Relaxed structures: TiRuIr2O8

A uniaxial stress strained TiRuIr2O8 along [010]. Positive strain is tensile. Indices refer to the conventional cell of the ordered crystal (Cmm2). On the tetragonal axes of the simpler crystal in which Ti and Ru aren't told apart, [010] is of the type <110>. The atoms and the rest of the lattice relaxed, so that the only stress is the imposed one.

TiRuIr2O8 (Cmm2), -1.6% uniaxial strain along [010], relaxed in PBE (VASP):
{"group": "Cmm2", "cell": {"a": 6.39, "b": 6.444, "c": 6.271}, "sites": [["Ir", "2a", 0, 0, 0.5005], ["Ir", "2b", 0, 0.5, 0.249], ["O", "4d", 0.1922, 0.5, 0.5062], ["O", "4d", 0.1958, 0.5, 0.9944], ["O", "4e", 0, 0.1928, 0.7516], ["O", "4e", 0, 0.1928, 0.2478], ["Ru", "2a", 0, 0, 0.0002], ["Ti", "2b", 0, 0.5, 0.7504]]}

TiRuIr2O8 (Cmm2), -0.8% uniaxial strain along [010], relaxed in PBE (VASP):
{"group": "Cmm2", "cell": {"a": 6.442, "b": 6.449, "c": 6.247}, "sites": [["Ir", "2a", 0, 0, 0.5005], ["Ir", "2b", 0, 0.5, 0.249], ["O", "4d", 0.1931, 0.5, 0.5065], ["O", "4d", 0.1966, 0.5, 0.994], ["O", "4e", 0, 0.193, 0.7517], ["O", "4e", 0, 0.1932, 0.2477], ["Ru", "2a", 0, 0, 0.0001], ["Ti", "2b", 0, 0.5, 0.7506]]}

TiRuIr2O8 (Cmm2), +0.8% uniaxial strain along [010], relaxed in PBE (VASP):
{"group": "Cmm2", "cell": {"a": 6.46, "b": 6.546, "c": 6.199}, "sites": [["Ir", "2a", 0, 0, 0.4996], ["Ir", "2b", 0, 0.5, 0.751], ["O", "4d", 0.1933, 0, 0.2481], ["O", "4d", 0.1939, 0, 0.7526], ["O", "4e", 0, 0.3021, 0.0067], ["O", "4e", 0, 0.3052, 0.4929], ["Ru", "2a", 0, 0, 0], ["Ti", "2b", 0, 0.5, 0.249]]}

TiRuIr2O8 (Cmm2), +1.6% uniaxial strain along [010], relaxed in PBE (VASP):
{"group": "Cmm2", "cell": {"a": 6.465, "b": 6.598, "c": 6.176}, "sites": [["Ir", "2a", 0, 0, 0.4997], ["Ir", "2b", 0, 0.5, 0.7509], ["O", "4d", 0.1935, 0, 0.248], ["O", "4d", 0.1944, 0, 0.7527], ["O", "4e", 0, 0.3015, 0.007], ["O", "4e", 0, 0.3045, 0.4926], ["Ru", "2a", 0, 0, 0], ["Ti", "2b", 0, 0.5, 0.2488]]}

TiRuIr2O8 (Cmm2), +1.6% uniaxial strain along [010], other dimensions held, relaxed in PBE (VASP):
{"group": "Cmm2", "cell": {"a": 6.454, "b": 6.598, "c": 6.223}, "sites": [["Ir", "2a", 0, 0, 0.4997], ["Ir", "2b", 0, 0.5, 0.7509], ["O", "4d", 0.1928, 0, 0.2481], ["O", "4d", 0.1936, 0, 0.7526], ["O", "4e", 0, 0.3022, 0.0066], ["O", "4e", 0, 0.3051, 0.4929], ["Ru", "2a", 0, 0, 0], ["Ti", "2b", 0, 0.5, 0.2491]]}
